Relaxed structures: ZnPt3

Films of ZnPt3 with (111) faces were cut to different thicknesses. Each has the bulk's composition, and bare surfaces. The in-plane lattice was held at the bulk's, and all atoms relaxed.

The (111) surface of ZnPt3 (Pm-3m), 4.5 Å film, relaxed in PBE (GPAW):
8
Lattice="5.5524 0 0 -2.7762 4.8085 0 0 0 15.268" pbc="T T F"
Pt 0 1.638 6.522
Zn 2.776 1.603 6.469
Pt -1.357 3.989 6.522
Pt 1.357 3.989 6.522
Pt 1.419 0.819 8.746
Pt 4.133 0.819 8.746
Pt 2.776 3.17 8.746
Zn 0 3.206 8.799

The (111) surface of ZnPt3 (Pm-3m), 6.8 Å film, relaxed in PBE (GPAW):
12
Lattice="5.5524 0 0 -2.7762 4.8085 0 0 0 17.536" pbc="T T F"
Zn 2.776 1.603 6.445
Pt 0 1.623 6.539
Pt -1.37 3.997 6.539
Pt 1.37 3.997 6.539
Pt 1.388 0.801 8.768
Pt 4.164 0.801 8.768
Zn 0 3.206 8.768
Pt 2.776 3.206 8.768
Pt -1.37 2.415 10.997
Pt 1.37 2.415 10.997
Pt 0 4.788 10.997
Zn 0 0 11.091

The (111) surface of ZnPt3 (Pm-3m), 9.1 Å film, relaxed in PBE (GPAW):
16
Lattice="5.5524 0 0 -2.7762 4.8085 0 0 0 19.804" pbc="T T F"
Zn 2.776 1.603 6.452
Pt 0 1.614 6.557
Pt -1.378 4.001 6.557
Pt 1.378 4.001 6.557
Pt 1.394 0.805 8.79
Pt 4.158 0.805 8.79
Zn 0 3.206 8.77
Pt 2.776 3.199 8.79
Zn 0 0 11.034
Pt 2.776 0.007 11.014
Pt 1.394 2.401 11.014
Pt 4.158 2.401 11.014
Pt 0 1.591 13.247
Pt -1.398 4.013 13.247
Pt 1.398 4.013 13.247
Zn 2.776 1.603 13.352
